Relaxed structures: Cs2O

Films of Cs2O with (11-20) faces were cut to different thicknesses. Each has the bulk's composition, and bare surfaces. The in-plane lattice was held at the bulk's, and all atoms relaxed.

The (11-20) surface of Cs2O (R-3m), 6.2 Å film, relaxed in LDA (SIESTA):
9
Lattice="6.8646 -0.0621 0 -2.263 6.5344 0 0 0 17.1251" pbc="T T F"
Cs 0.789 1.718 6.495
Cs 3.813 4.755 6.495
O -1.131 3.267 6.856
O 0 0 8.563
Cs 4.563 1.533 8.563
Cs 0.039 4.939 8.563
O -1.131 3.267 10.269
Cs 0.789 1.718 10.63
Cs 3.813 4.755 10.63

The (11-20) surface of Cs2O (R-3m), 8.3 Å film, relaxed in LDA (SIESTA):
12
Lattice="6.8646 -0.0621 0 -2.263 6.5344 0 0 0 19.1877" pbc="T T F"
Cs 0.737 1.825 6.4
Cs 3.865 4.647 6.4
O -1.131 3.267 7.317
O 0 0 8.156
Cs 4.707 1.422 8.884
Cs -0.105 5.05 8.884
Cs 1.026 1.783 10.304
Cs 3.575 4.69 10.304
O -1.131 3.267 11.031
O 0 0 11.871
Cs 4.996 1.38 12.788
Cs -0.395 5.093 12.788

The (11-20) surface of Cs2O (R-3m), 10.3 Å film, relaxed in LDA (SIESTA):
15
Lattice="6.8646 -0.0621 0 -2.263 6.5344 0 0 0 21.2503" pbc="T T F"
Cs 0.813 1.737 6.533
Cs 3.788 4.735 6.533
O -1.131 3.267 7.001
O 0 0 8.477
Cs 4.606 1.553 8.684
Cs -0.004 4.919 8.684
Cs 0.974 1.59 10.625
O -1.131 3.267 10.625
Cs 3.628 4.882 10.625
Cs 4.606 1.553 12.566
Cs -0.004 4.919 12.566
O 0 0 12.773
O -1.131 3.267 14.249
Cs 0.813 1.737 14.717
Cs 3.788 4.735 14.717

The (11-20) surface of Cs2O (R-3m), 12.4 Å film, relaxed in r2SCAN (VASP):
18
Lattice="7.1497 -0.0935 0 -2.3837 6.883 0 0 0 23.3129" pbc="T T F"
Cs 0.746 1.803 6.232
Cs 4.02 4.987 6.232
O -1.192 3.442 6.826
O 0 0 8.267
Cs 4.876 1.624 8.631
Cs -0.11 5.166 8.631
Cs 1.002 1.668 10.516
Cs 3.764 5.122 10.516
O -1.192 3.442 10.769
O 0 0 12.544
Cs 4.956 1.68 12.797
Cs -0.19 5.109 12.797
Cs 1.082 1.724 14.682
Cs 3.684 5.065 14.682
O -1.192 3.442 15.046
O 0 0 16.487
Cs 5.212 1.545 17.081
Cs -0.446 5.244 17.081

The (11-20) surface of Cs2O (R-3m), 12.4 Å film, relaxed in PBEsol (VASP):
18
Lattice="7.2828 0.0018 0 -2.3381 6.7513 0 0 0 23.3129" pbc="T T F"
Cs 0.725 1.773 6.308
Cs 4.22 4.98 6.308
O -1.169 3.376 6.969
O 0 0 8.308
Cs 5.027 1.661 8.711
Cs -0.082 5.092 8.711
Cs 1.005 1.654 10.523
Cs 3.939 5.099 10.523
O -1.169 3.376 10.811
O 0 0 12.502
Cs 5.108 1.723 12.79
Cs -0.164 5.03 12.79
Cs 1.087 1.716 14.602
Cs 3.858 5.037 14.602
O -1.169 3.376 15.005
O 0 0 16.344
Cs 5.389 1.604 17.005
Cs -0.444 5.149 17.005

The (11-20) surface of Cs2O (R-3m), 12.4 Å film, relaxed in LDA (SIESTA):
18
Lattice="6.8646 -0.0621 0 -2.263 6.5344 0 0 0 23.3129" pbc="T T F"
Cs 0.791 1.758 6.535
Cs 3.811 4.714 6.535
O -1.131 3.267 7.159
O 0 0 8.419
Cs 4.635 1.53 8.818
Cs -0.033 4.943 8.818
Cs 1.018 1.621 10.557
Cs 3.583 4.851 10.557
O -1.131 3.267 10.844
O 0 0 12.469
Cs 4.715 1.584 12.756
Cs -0.113 4.888 12.756
Cs 1.098 1.675 14.495
Cs 3.504 4.797 14.495
O -1.131 3.267 14.894
O 0 0 16.154
Cs 4.942 1.447 16.778
Cs -0.341 5.026 16.778
